Relaxed structures: ZnY2GeN4

In ZnY2GeN4, a fraction x of the Y atoms was replaced by In. Every composition used one cell of 16 atoms with 4 of these sites, and the atoms and the lattice relaxed.

ZnY2GeN4 (Fmm2), relaxed in r2SCAN (VASP):
{"group": "Fmm2", "cell": {"a": 7.042, "b": 7.044, "c": 9.52}, "sites": [["Ge", "4a", 0, 0, 0.5001], ["N", "8c", 0, 0.2268, 0.6077], ["N", "8d", 0.2268, 0, 0.3924], ["Y", "8b", 0.25, 0.25, 0.2501], ["Zn", "4a", 0, 0, 0.9996]]}

ZnY2GeN4 (Fmm2), relaxed in PBEsol (VASP):
{"group": "Fmm2", "cell": {"a": 6.994, "b": 6.995, "c": 9.504}, "sites": [["Ge", "4a", 0, 0, 0.5], ["N", "8c", 0, 0.2281, 0.608], ["N", "8d", 0.2281, 0, 0.392], ["Y", "8b", 0.25, 0.25, 0.25], ["Zn", "4a", 0, 0, 0]]}

Zn2Y3InGe2N8 (C2), relaxed in PBEsol (VASP):
{"group": "C2", "cell": {"a": 6.913, "b": 9.528, "c": 6.899, "beta": 90.13}, "sites": [["Ge", "4c", 0.2427, 0.75, 0.2543], ["In", "2b", 0, 0.4969, 0.5], ["N", "4c", 0.0175, 0.8604, 0.2504], ["N", "4c", 0.0238, 0.356, 0.7431], ["N", "4c", 0.2411, 0.6394, 0.482], ["N", "4c", 0.247, 0.644, 0.0231], ["Y", "2a", 0, 0.0038, 0], ["Y", "2a", 0, 0.4974, 0], ["Y", "2b", 0, 0.0028, 0.5], ["Zn", "4c", 0.2465, 0.7498, 0.7486]]}

ZnYInGeN4 (C2), relaxed in r2SCAN (VASP):
{"group": "C2", "cell": {"a": 6.846, "b": 9.581, "c": 4.841, "beta": 135.0}, "sites": [["Ge", "2a", 0, 0.5, 0], ["In", "2b", 0, 0.75, 0.5], ["N", "4c", 0.2227, 0.6083, 0.986], ["N", "4c", 0.2368, 0.3917, 0.4595], ["Y", "2b", 0, 0.25, 0.5], ["Zn", "2a", 0, 0.9999, 0]]}

ZnYInGeN4 (C2), relaxed in PBEsol (VASP):
{"group": "C2", "cell": {"a": 6.805, "b": 9.587, "c": 4.812, "beta": 134.99}, "sites": [["Ge", "2a", 0, 0.5, 0], ["In", "2b", 0, 0.25, 0.5], ["N", "4c", 0.2244, 0.3915, 0.9873], ["N", "4c", 0.2372, 0.6084, 0.4616], ["Y", "2b", 0, 0.75, 0.5], ["Zn", "2a", 0, 0, 0]]}

Zn2YIn3Ge2N8 (C2), relaxed in PBEsol (VASP):
{"group": "C2", "cell": {"a": 6.766, "b": 9.498, "c": 6.771, "beta": 90.07}, "sites": [["Ge", "4c", 0.2462, 0.2501, 0.7555], ["In", "2a", 0, 0.0007, 0], ["In", "2a", 0, 0.5005, 0], ["In", "2b", 0, 0.4992, 0.5], ["N", "4c", 0.0166, 0.1415, 0.7569], ["N", "4c", 0.0194, 0.6399, 0.2499], ["N", "4c", 0.2445, 0.3565, 0.5221], ["N", "4c", 0.249, 0.8621, 0.014], ["Y", "2b", 0, 0.9997, 0.5], ["Zn", "4c", 0.2491, 0.25, 0.2506]]}

ZnIn2GeN4 (Fmm2), relaxed in r2SCAN (VASP):
{"group": "Fmm2", "cell": {"a": 6.759, "b": 6.761, "c": 9.402}, "sites": [["Ge", "4a", 0, 0, 0.4999], ["In", "8b", 0.25, 0.25, 0.25], ["N", "8c", 0, 0.2318, 0.6104], ["N", "8d", 0.2319, 0, 0.3895], ["Zn", "4a", 0, 0, 0.0003]]}

ZnIn2GeN4 (Fmm2), relaxed in PBEsol (VASP):
{"group": "Fmm2", "cell": {"a": 6.736, "b": 6.737, "c": 9.396}, "sites": [["Ge", "4a", 0, 0, 0.5], ["In", "8b", 0.25, 0.25, 0.25], ["N", "8c", 0, 0.2329, 0.6103], ["N", "8d", 0.2329, 0, 0.3897], ["Zn", "4a", 0, 0, 0]]}
